Relaxed structures: GeSi13C2

In GeSi13C2, one Si atom in 26 (site 1 of 10) was replaced by P, Ga or In. All runs used one cell of 32 atoms, in which the atoms and the lattice relaxed.

GeSi13C2 (Cm), relaxed in r2SCAN:
{"group": "Cm", "cell": {"a": 12.773, "b": 7.313, "c": 6.384, "beta": 109.45}, "sites": [["C", "4b", 0.3738, 0.2489, 0.7521], ["Ge", "2a", 0.125, 0.5, 0.7489], ["Si", "2a", 0.1257, 0, 0.7494], ["Si", "2a", 0.1874, 0, 0.1239], ["Si", "2a", 0.1882, 0.5, 0.1304], ["Si", "2a", 0.3749, 0, 0.2485], ["Si", "2a", 0.3756, 0.5, 0.2489], ["Si", "2a", 0.4254, 0, 0.6444], ["Si", "2a", 0.4275, 0.5, 0.6451], ["Si", "4b", 0.1231, 0.249, 0.2541], ["Si", "4b", 0.2086, 0.2471, 0.6397], ["Si", "4b", 0.4296, 0.2497, 0.0843]]}

GeSi13C2 (Cm), relaxed in PBEsol:
{"group": "Cm", "cell": {"a": 12.735, "b": 7.284, "c": 6.359, "beta": 109.24}, "sites": [["C", "4b", 0.3744, 0.2491, 0.7511], ["Ge", "2a", 0.1243, 0.5, 0.7478], ["Si", "2a", 0.1249, 0, 0.748], ["Si", "2a", 0.1877, 0, 0.1236], ["Si", "2a", 0.1885, 0.5, 0.1308], ["Si", "2a", 0.3755, 0, 0.2496], ["Si", "2a", 0.3763, 0.5, 0.2502], ["Si", "2a", 0.4245, 0, 0.6456], ["Si", "2a", 0.4267, 0.5, 0.6468], ["Si", "4b", 0.1224, 0.2488, 0.2552], ["Si", "4b", 0.2098, 0.2468, 0.6404], ["Si", "4b", 0.4292, 0.2498, 0.082]]}

P substituting for Si (site 1 of 10) in GeSi13C2 (Cm), 1 in 26, relaxed in r2SCAN:
32
Lattice="-0.0031 -7.3279 -0.0002 6.3792 3.6667 0.0197 -4.2144 -0.0014 11.9757" pbc="T T T"
C 1.111 -5.472 1.508
Si 4.242 -3.674 1.522
C 1.072 -1.843 1.498
Ge 4.264 -0.019 1.51
Si 0.23 -3.629 2.145
Si 0.187 -0.044 2.132
Si 2.932 -1.863 2.184
P 2.988 1.859 2.184
Si -0.005 -3.657 4.504
Si 3.24 -1.835 4.488
Si -0.015 -0.005 4.496
Si 3.227 1.844 4.474
Si 2.129 -3.652 5.241
Si 2.13 -0.002 5.198
Si -1.03 -5.493 5.487
Si -1.03 -1.832 5.492
C -1.024 -5.485 7.477
Si 2.146 -3.67 7.502
C -1.024 -1.84 7.485
Ge 2.154 0.009 7.504
Si -1.897 -3.659 8.111
Si -1.923 -0.004 8.106
Si 0.851 1.857 8.143
Si 0.856 -1.853 8.159
Si -2.111 -3.662 10.483
Si 1.125 -1.84 10.507
Si -2.12 -0.001 10.484
Si 1.14 1.844 10.458
Si 0.017 -3.683 11.241
Si 0.023 0.022 11.188
Si -3.13 -5.491 11.474
Si -3.139 -1.834 11.476

P substituting for Si (site 1 of 10) in GeSi13C2 (Cm), 1 in 26, relaxed in PBEsol:
32
Lattice="-0.0022 -7.2887 0.0001 6.3634 3.6462 0.0255 -4.1932 -0.0013 11.9476" pbc="T T T"
C 1.115 -5.446 1.518
Si 4.237 -3.655 1.524
C 1.064 -1.831 1.502
Ge 4.26 -0.022 1.509
Si 0.244 -3.615 2.136
Si 0.2 -0.035 2.119
Si 2.916 -1.856 2.176
P 2.97 1.848 2.181
Si -0.009 -3.636 4.49
Si 3.252 -1.826 4.472
Si -0.018 -0.006 4.48
Si 3.226 1.836 4.463
Si 2.123 -3.627 5.231
Si 2.125 -0.006 5.185
Si -1.021 -5.465 5.49
Si -1.029 -1.821 5.494
C -1.023 -5.458 7.469
Si 2.154 -3.65 7.491
C -1.022 -1.829 7.478
Ge 2.161 0.007 7.492
Si -1.875 -3.639 8.088
Si 0.851 -1.847 8.146
Si -1.901 -0.004 8.081
Si 0.845 1.848 8.121
Si 1.165 1.837 10.426
Si -2.102 -3.643 10.455
Si 1.143 -1.834 10.488
Si -2.109 -0.001 10.454
Si 0.023 -3.669 11.217
Si 0.034 0.026 11.158
Si -3.109 -5.464 11.467
Si -3.119 -1.823 11.465

Ga substituting for Si (site 1 of 10) in GeSi13C2 (Cm), 1 in 26, relaxed in r2SCAN:
32
Lattice="-0.0002 -7.2514 -0.0021 6.4427 3.6258 0.0103 -4.2773 0.0034 12.0577" pbc="T T T"
C 0.994 -5.437 1.462
Si 4.339 -3.614 1.503
C 1.104 -1.824 1.489
Ge 4.336 -0.001 1.512
Si 0.193 -3.668 2.126
Si 0.172 0.044 2.124
Si 2.969 -1.837 2.178
Ga 2.93 1.844 2.199
Si 0.024 -3.632 4.525
Si 3.266 -1.817 4.508
Si 0.018 0.009 4.523
Si 3.321 1.828 4.546
Si 2.154 -3.635 5.294
Si 2.162 0.019 5.252
Si -1.05 -5.436 5.52
Si -1.026 -1.813 5.537
C -1.041 -5.432 7.527
C -1.03 -1.818 7.535
Si 2.152 -3.62 7.551
Ge 2.163 -0.003 7.551
Si -1.937 -3.626 8.178
Si 0.838 -1.832 8.202
Si -1.962 0.002 8.175
Si 0.842 1.833 8.205
Si 1.121 -1.816 10.507
Si 1.129 1.822 10.535
Si -2.137 -3.634 10.565
Si -2.145 0.009 10.564
Si 0 -3.618 11.314
Si 0.001 -0.002 11.281
Si -3.228 -5.436 11.554
Si -3.19 -1.815 11.552

Ga substituting for Si (site 1 of 10) in GeSi13C2 (Cm), 1 in 26, relaxed in PBEsol:
32
Lattice="-0.0002 -7.207 -0.0027 6.4331 3.6036 0.0262 -4.2414 0.0042 12.0149" pbc="T T T"
C 0.984 -5.403 1.464
Si 4.343 -3.594 1.519
C 1.096 -1.811 1.495
Ge 4.337 0.005 1.532
Si 0.21 -3.637 2.115
Si 0.189 0.034 2.111
Si 2.956 -1.828 2.178
Ga 2.906 1.838 2.191
Si 0.034 -3.613 4.505
Si 3.283 -1.81 4.499
Si 0.029 0.012 4.502
Si 3.354 1.819 4.531
Si 2.171 0.023 5.237
Si 2.16 -3.62 5.288
Si -1.041 -5.404 5.516
Si -1.002 -1.802 5.535
C -1.028 -5.398 7.509
Si 2.178 -3.599 7.546
C -1.017 -1.805 7.519
Ge 2.189 0 7.542
Si -1.897 -3.602 8.143
Si -1.924 0.003 8.137
Si 0.843 -1.821 8.178
Si 0.845 1.825 8.183
Si -2.115 -3.611 10.523
Si 1.154 -1.805 10.476
Si -2.122 0.01 10.52
Si 1.165 1.812 10.503
Si 0.018 -3.598 11.286
Si 0.02 0 11.253
Si -3.201 -5.402 11.522
Si -3.162 -1.802 11.524

In substituting for Si (site 1 of 10) in GeSi13C2 (Cm), 1 in 26, relaxed in r2SCAN:
32
Lattice="-0.0011 -7.2674 -0.0026 6.4918 3.6346 0.0167 -4.2979 0.0037 12.1132" pbc="T T T"
C 0.913 -5.447 1.421
Si 4.431 -3.502 1.459
C 1.1 -1.83 1.483
Ge 4.423 -0.118 1.47
Si 0.195 -3.698 2.126
Si 0.176 0.072 2.124
Si 2.952 -1.845 2.214
In 2.984 1.851 2.249
Si 0.033 -3.649 4.545
Si 3.291 -1.822 4.546
Si 0.029 0.019 4.544
Si 3.384 1.83 4.73
Si 2.17 -3.633 5.341
Si 2.178 0.009 5.299
Si -1.053 -5.447 5.547
Si -0.983 -1.816 5.595
C -1.036 -5.442 7.561
Si 2.174 -3.624 7.602
C -1.006 -1.822 7.586
Ge 2.187 -0.009 7.603
Si -1.936 -3.634 8.213
Si 0.859 -1.837 8.25
Si -1.963 0.004 8.21
Si 0.861 1.837 8.245
Si 1.121 -1.817 10.534
Si -2.158 -3.646 10.61
Si -2.168 0.015 10.61
Si 1.145 1.827 10.586
Si -0.003 -3.624 11.336
Si -0.004 -0.001 11.304
Si -3.28 -5.447 11.582
Si -3.21 -1.818 11.595

In substituting for Si (site 1 of 10) in GeSi13C2 (Cm), 1 in 26, relaxed in PBEsol:
32
Lattice="-0.0008 -7.2226 -0.0033 6.4832 3.6119 0.0354 -4.2578 0.0051 12.0584" pbc="T T T"
C 0.915 -5.413 1.423
Si 4.437 -3.462 1.475
C 1.083 -1.816 1.491
Ge 4.424 -0.132 1.488
Si 0.212 -3.668 2.115
Si 0.192 0.062 2.11
Si 2.925 -1.837 2.222
In 2.979 1.845 2.234
Si 0.046 -3.633 4.521
Si 3.309 -1.812 4.538
Si 0.041 0.024 4.518
Si 3.426 1.822 4.712
Si 2.178 -3.619 5.325
Si 2.189 0.018 5.276
Si -1.044 -5.415 5.539
Si -0.947 -1.805 5.588
C -1.02 -5.408 7.537
Si 2.205 -3.607 7.588
C -0.987 -1.809 7.564
Ge 2.218 -0.002 7.587
Si -1.895 -3.608 8.172
Si 0.872 -1.828 8.216
Si -1.924 0.002 8.165
Si 0.864 1.829 8.216
Si 1.155 -1.807 10.498
Si 1.187 1.818 10.548
Si -2.134 -3.622 10.559
Si -2.142 0.016 10.556
Si 0.016 -3.605 11.298
Si 0.017 0.003 11.264
Si -3.25 -5.413 11.538
Si -3.177 -1.805 11.559
